Relaxed structures: TiSn3S3Se5

In TiSn3S3Se5, every Ti atom was replaced by Zr, Hf or W. Each began in the structure of TiSn3S3Se5, and the atoms and the lattice relaxed within its symmetry.

TiSn3S3Se5 (P3m1), relaxed in r2SCAN+rVV10 (our DFT code):
{"group": "P3m1", "cell": {"a": 3.708, "c": 24.364}, "sites": [["S", "1b", "1/3", "2/3", 0.063], ["S", "1c", "2/3", "1/3", 0.4466], ["S", "1c", "2/3", "1/3", 0.681], ["Se", "1b", "1/3", "2/3", 0.3215], ["Se", "1b", "1/3", "2/3", 0.5586], ["Se", "1b", "1/3", "2/3", 0.8068], ["Se", "1c", "2/3", "1/3", 0.1892], ["Se", "1c", "2/3", "1/3", 0.9372], ["Sn", "1a", 0, 0, 0.0032], ["Sn", "1a", 0, 0, 0.2553], ["Sn", "1a", 0, 0, 0.7407], ["Ti", "1a", 0, 0, 0.4968]]}

TiSn3S3Se5 (P3m1), relaxed in LDA (VASP):
{"group": "P3m1", "cell": {"a": 3.673, "c": 23.217}, "sites": [["S", "1b", "1/3", "2/3", 0.0664], ["S", "1c", "2/3", "1/3", 0.4463], ["S", "1c", "2/3", "1/3", 0.6754], ["Se", "1b", "1/3", "2/3", 0.3259], ["Se", "1b", "1/3", "2/3", 0.5624], ["Se", "1b", "1/3", "2/3", 0.8086], ["Se", "1c", "2/3", "1/3", 0.186], ["Se", "1c", "2/3", "1/3", 0.9333], ["Sn", "1a", 0, 0, 0.0031], ["Sn", "1a", 0, 0, 0.2559], ["Sn", "1a", 0, 0, 0.7387], ["Ti", "1a", 0, 0, 0.4979]]}

ZrSn3S3Se5 (P3m1), relaxed in r2SCAN+rVV10 (our DFT code):
{"group": "P3m1", "cell": {"a": 3.761, "c": 24.459}, "sites": [["S", "1b", "1/3", "2/3", 0.0619], ["S", "1c", "2/3", "1/3", 0.4418], ["S", "1c", "2/3", "1/3", 0.6857], ["Se", "1b", "1/3", "2/3", 0.3164], ["Se", "1b", "1/3", "2/3", 0.5637], ["Se", "1b", "1/3", "2/3", 0.8096], ["Se", "1c", "2/3", "1/3", 0.186], ["Se", "1c", "2/3", "1/3", 0.9381], ["Sn", "1a", 0, 0, 0.0031], ["Sn", "1a", 0, 0, 0.2512], ["Sn", "1a", 0, 0, 0.7445], ["Zr", "1a", 0, 0, 0.498]]}

ZrSn3S3Se5 (P3m1), relaxed in rVV10 (our DFT code):
{"group": "P3m1", "cell": {"a": 3.837, "c": 24.066}, "sites": [["S", "1b", "1/3", "2/3", 0.0646], ["S", "1c", "2/3", "1/3", 0.4415], ["S", "1c", "2/3", "1/3", 0.6839], ["Se", "1b", "1/3", "2/3", 0.3178], ["Se", "1b", "1/3", "2/3", 0.5656], ["Se", "1b", "1/3", "2/3", 0.8128], ["Se", "1c", "2/3", "1/3", 0.1819], ["Se", "1c", "2/3", "1/3", 0.9356], ["Sn", "1a", 0, 0, 0.0034], ["Sn", "1a", 0, 0, 0.2499], ["Sn", "1a", 0, 0, 0.7449], ["Zr", "1a", 0, 0, 0.4981]]}

ZrSn3S3Se5 (P3m1), relaxed in LDA (VASP):
{"group": "P3m1", "cell": {"a": 3.723, "c": 23.39}, "sites": [["S", "1b", "1/3", "2/3", 0.0654], ["S", "1c", "2/3", "1/3", 0.4404], ["S", "1c", "2/3", "1/3", 0.6824], ["Se", "1b", "1/3", "2/3", 0.3188], ["Se", "1b", "1/3", "2/3", 0.5673], ["Se", "1b", "1/3", "2/3", 0.8129], ["Se", "1c", "2/3", "1/3", 0.1815], ["Se", "1c", "2/3", "1/3", 0.9348], ["Sn", "1a", 0, 0, 0.0033], ["Sn", "1a", 0, 0, 0.2502], ["Sn", "1a", 0, 0, 0.7444], ["Zr", "1a", 0, 0, 0.4987]]}

HfSn3S3Se5 (P3m1), relaxed in r2SCAN+rVV10 (our DFT code):
{"group": "P3m1", "cell": {"a": 3.75, "c": 24.52}, "sites": [["Hf", "1a", 0, 0, 0.4981], ["S", "1b", "1/3", "2/3", 0.0619], ["S", "1c", "2/3", "1/3", 0.4427], ["S", "1c", "2/3", "1/3", 0.6857], ["Se", "1b", "1/3", "2/3", 0.3165], ["Se", "1b", "1/3", "2/3", 0.5627], ["Se", "1b", "1/3", "2/3", 0.8095], ["Se", "1c", "2/3", "1/3", 0.186], ["Se", "1c", "2/3", "1/3", 0.9381], ["Sn", "1a", 0, 0, 0.0031], ["Sn", "1a", 0, 0, 0.2512], ["Sn", "1a", 0, 0, 0.7445]]}

HfSn3S3Se5 (P3m1), relaxed in rVV10 (our DFT code):
{"group": "P3m1", "cell": {"a": 3.828, "c": 24.127}, "sites": [["Hf", "1a", 0, 0, 0.4982], ["S", "1b", "1/3", "2/3", 0.0646], ["S", "1c", "2/3", "1/3", 0.4422], ["S", "1c", "2/3", "1/3", 0.684], ["Se", "1b", "1/3", "2/3", 0.3178], ["Se", "1b", "1/3", "2/3", 0.5646], ["Se", "1b", "1/3", "2/3", 0.8128], ["Se", "1c", "2/3", "1/3", 0.1819], ["Se", "1c", "2/3", "1/3", 0.9356], ["Sn", "1a", 0, 0, 0.0034], ["Sn", "1a", 0, 0, 0.2499], ["Sn", "1a", 0, 0, 0.745]]}

HfSn3S3Se5 (P3m1), relaxed in LDA (VASP):
{"group": "P3m1", "cell": {"a": 3.712, "c": 23.495}, "sites": [["Hf", "1a", 0, 0, 0.4987], ["S", "1b", "1/3", "2/3", 0.0652], ["S", "1c", "2/3", "1/3", 0.4416], ["S", "1c", "2/3", "1/3", 0.6828], ["Se", "1b", "1/3", "2/3", 0.3185], ["Se", "1b", "1/3", "2/3", 0.5658], ["Se", "1b", "1/3", "2/3", 0.8131], ["Se", "1c", "2/3", "1/3", 0.1815], ["Se", "1c", "2/3", "1/3", 0.9349], ["Sn", "1a", 0, 0, 0.0032], ["Sn", "1a", 0, 0, 0.25], ["Sn", "1a", 0, 0, 0.7447]]}

WSn3S3Se5 (P3m1), unstable to distortion according to a learned potential, relaxed in r2SCAN+rVV10 (our DFT code):
{"group": "P3m1", "cell": {"a": 3.667, "c": 24.429}, "sites": [["S", "1b", "1/3", "2/3", 0.0636], ["S", "1c", "2/3", "1/3", 0.444], ["S", "1c", "2/3", "1/3", 0.6794], ["Se", "1b", "1/3", "2/3", 0.3236], ["Se", "1b", "1/3", "2/3", 0.5591], ["Se", "1b", "1/3", "2/3", 0.8061], ["Se", "1c", "2/3", "1/3", 0.1904], ["Se", "1c", "2/3", "1/3", 0.937], ["Sn", "1a", 0, 0, 0.0035], ["Sn", "1a", 0, 0, 0.257], ["Sn", "1a", 0, 0, 0.7397], ["W", "1a", 0, 0, 0.4965]]}

WSn3S3Se5 (P3m1), unstable to distortion according to a learned potential, relaxed in rVV10 (our DFT code):
{"group": "P3m1", "cell": {"a": 3.748, "c": 24.105}, "sites": [["S", "1b", "1/3", "2/3", 0.0659], ["S", "1c", "2/3", "1/3", 0.444], ["S", "1c", "2/3", "1/3", 0.6771], ["Se", "1b", "1/3", "2/3", 0.3253], ["Se", "1b", "1/3", "2/3", 0.5611], ["Se", "1b", "1/3", "2/3", 0.8084], ["Se", "1c", "2/3", "1/3", 0.1872], ["Se", "1c", "2/3", "1/3", 0.9347], ["Sn", "1a", 0, 0, 0.0037], ["Sn", "1a", 0, 0, 0.2562], ["Sn", "1a", 0, 0, 0.7396], ["W", "1a", 0, 0, 0.497]]}

WSn3S3Se5 (P3m1), unstable to distortion according to a learned potential, relaxed in LDA (VASP):
{"group": "P3m1", "cell": {"a": 3.633, "c": 23.392}, "sites": [["S", "1b", "1/3", "2/3", 0.0669], ["S", "1c", "2/3", "1/3", 0.4427], ["S", "1c", "2/3", "1/3", 0.6744], ["Se", "1b", "1/3", "2/3", 0.3278], ["Se", "1b", "1/3", "2/3", 0.5623], ["Se", "1b", "1/3", "2/3", 0.8078], ["Se", "1c", "2/3", "1/3", 0.1877], ["Se", "1c", "2/3", "1/3", 0.9336], ["Sn", "1a", 0, 0, 0.0035], ["Sn", "1a", 0, 0, 0.2578], ["Sn", "1a", 0, 0, 0.738], ["W", "1a", 0, 0, 0.4974]]}

ZrSn3S3Se5 (P3m1), held on the lattice of TiSn3S3Se5, relaxed in r2SCAN+rVV10 (our DFT code):
{"group": "P3m1", "cell": {"a": 3.708, "c": 24.358}, "sites": [["S", "1b", "1/3", "2/3", 0.0628], ["S", "1c", "2/3", "1/3", 0.4405], ["S", "1c", "2/3", "1/3", 0.6847], ["Se", "1b", "1/3", "2/3", 0.3175], ["Se", "1b", "1/3", "2/3", 0.5647], ["Se", "1b", "1/3", "2/3", 0.8104], ["Se", "1c", "2/3", "1/3", 0.1853], ["Se", "1c", "2/3", "1/3", 0.9372], ["Sn", "1a", 0, 0, 0.0031], ["Sn", "1a", 0, 0, 0.2514], ["Sn", "1a", 0, 0, 0.7444], ["Zr", "1a", 0, 0, 0.498]]}

ZrSn3S3Se5 (P3m1), held on the lattice of TiSn3S3Se5, relaxed in rVV10 (our DFT code):
{"group": "P3m1", "cell": {"a": 3.787, "c": 23.945}, "sites": [["S", "1b", "1/3", "2/3", 0.0654], ["S", "1c", "2/3", "1/3", 0.4401], ["S", "1c", "2/3", "1/3", 0.6829], ["Se", "1b", "1/3", "2/3", 0.3191], ["Se", "1b", "1/3", "2/3", 0.5664], ["Se", "1b", "1/3", "2/3", 0.8134], ["Se", "1c", "2/3", "1/3", 0.1815], ["Se", "1c", "2/3", "1/3", 0.9347], ["Sn", "1a", 0, 0, 0.0034], ["Sn", "1a", 0, 0, 0.2503], ["Sn", "1a", 0, 0, 0.7447], ["Zr", "1a", 0, 0, 0.498]]}

ZrSn3S3Se5 (P3m1), held on the lattice of TiSn3S3Se5, relaxed in LDA (VASP):
{"group": "P3m1", "cell": {"a": 3.674, "c": 23.197}, "sites": [["S", "1b", "1/3", "2/3", 0.0665], ["S", "1c", "2/3", "1/3", 0.4387], ["S", "1c", "2/3", "1/3", 0.6811], ["Se", "1b", "1/3", "2/3", 0.3204], ["Se", "1b", "1/3", "2/3", 0.5683], ["Se", "1b", "1/3", "2/3", 0.814], ["Se", "1c", "2/3", "1/3", 0.1808], ["Se", "1c", "2/3", "1/3", 0.9335], ["Sn", "1a", 0, 0, 0.0033], ["Sn", "1a", 0, 0, 0.2507], ["Sn", "1a", 0, 0, 0.7442], ["Zr", "1a", 0, 0, 0.4984]]}
